Relaxed structures: IrRuZnGa

Biaxial strain was applied to IrRuZnGa in the (110) plane. Positive strain is tensile. The atoms and the rest of the lattice relaxed, so that the only stress is the imposed one.

IrRuZnGa (F-43m), relaxed in r2SCAN (VASP):
{"group": "F-43m", "cell": {"a": 6.01}, "sites": [["Ga", "4d", 0.25, 0.25, 0.75], ["Ir", "4b", 0, 0, 0.5], ["Ru", "4a", 0, 0, 0], ["Zn", "4c", 0.25, 0.25, 0.25]]}

IrRuZnGa (F-43m), -2% biaxial strain in the (110) plane, relaxed in r2SCAN (VASP):
{"group": "Imm2", "cell": {"a": 4.165, "b": 4.322, "c": 5.89}, "sites": [["Ga", "2b", 0, 0.5, 0.2504], ["Ir", "2a", 0, 0, 0.5007], ["Ru", "2a", 0, 0, 0.9993], ["Zn", "2b", 0, 0.5, 0.7497]]}

IrRuZnGa (F-43m), -2% biaxial strain in the (110) plane, relaxed in PBEsol (VASP):
{"group": "Imm2", "cell": {"a": 4.149, "b": 4.305, "c": 5.867}, "sites": [["Ga", "2b", 0, 0.5, 0.2504], ["Ir", "2a", 0, 0, 0.5007], ["Ru", "2a", 0, 0, 0.9993], ["Zn", "2b", 0, 0.5, 0.7497]]}

IrRuZnGa (F-43m), -1% biaxial strain in the (110) plane, relaxed in r2SCAN (VASP):
{"group": "Imm2", "cell": {"a": 4.207, "b": 4.286, "c": 5.95}, "sites": [["Ga", "2b", 0, 0.5, 0.2502], ["Ir", "2a", 0, 0, 0.5004], ["Ru", "2a", 0, 0, 0.9996], ["Zn", "2b", 0, 0.5, 0.7498]]}

IrRuZnGa (F-43m), -1% biaxial strain in the (110) plane, relaxed in PBEsol (VASP):
{"group": "Imm2", "cell": {"a": 4.191, "b": 4.269, "c": 5.927}, "sites": [["Ga", "2b", 0, 0.5, 0.7498], ["Ir", "2a", 0, 0, 0.4996], ["Ru", "2a", 0, 0, 0.0004], ["Zn", "2b", 0, 0.5, 0.2502]]}

IrRuZnGa (F-43m), +1% biaxial strain in the (110) plane, relaxed in r2SCAN (VASP):
{"group": "Imm2", "cell": {"a": 4.215, "b": 4.292, "c": 6.07}, "sites": [["Ga", "2b", 0, 0.5, 0.2501], ["Ir", "2a", 0, 0, 0.5006], ["Ru", "2a", 0, 0, 0.9994], ["Zn", "2b", 0, 0.5, 0.7499]]}

IrRuZnGa (F-43m), +1% biaxial strain in the (110) plane, relaxed in PBEsol (VASP):
{"group": "Imm2", "cell": {"a": 4.198, "b": 4.276, "c": 6.047}, "sites": [["Ga", "2b", 0, 0.5, 0.7499], ["Ir", "2a", 0, 0, 0.4995], ["Ru", "2a", 0, 0, 0.0005], ["Zn", "2b", 0, 0.5, 0.2501]]}

IrRuZnGa (F-43m), +2% biaxial strain in the (110) plane, relaxed in r2SCAN (VASP):
{"group": "Imm2", "cell": {"a": 4.18, "b": 4.335, "c": 6.13}, "sites": [["Ga", "2b", 0, 0.5, 0.7498], ["Ir", "2a", 0, 0, 0.4988], ["Ru", "2a", 0, 0, 0.0012], ["Zn", "2b", 0, 0.5, 0.2502]]}

IrRuZnGa (F-43m), +2% biaxial strain in the (110) plane, relaxed in PBEsol (VASP):
{"group": "Imm2", "cell": {"a": 4.164, "b": 4.318, "c": 6.106}, "sites": [["Ga", "2b", 0, 0.5, 0.2502], ["Ir", "2a", 0, 0, 0.5012], ["Ru", "2a", 0, 0, 0.9988], ["Zn", "2b", 0, 0.5, 0.7498]]}

IrRuZnGa (F-43m), +2% biaxial strain in the (110) plane, other dimensions held, relaxed in r2SCAN (VASP):
{"group": "Imm2", "cell": {"a": 4.25, "b": 4.335, "c": 6.13}, "sites": [["Ga", "2b", 0, 0.5, 0.7499], ["Ir", "2a", 0, 0, 0.4992], ["Ru", "2a", 0, 0, 0.0008], ["Zn", "2b", 0, 0.5, 0.2501]]}

IrRuZnGa (F-43m), +2% biaxial strain in the (110) plane, other dimensions held, relaxed in PBEsol (VASP):
{"group": "Imm2", "cell": {"a": 4.233, "b": 4.318, "c": 6.106}, "sites": [["Ga", "2b", 0, 0.5, 0.2501], ["Ir", "2a", 0, 0, 0.5007], ["Ru", "2a", 0, 0, 0.9993], ["Zn", "2b", 0, 0.5, 0.7499]]}
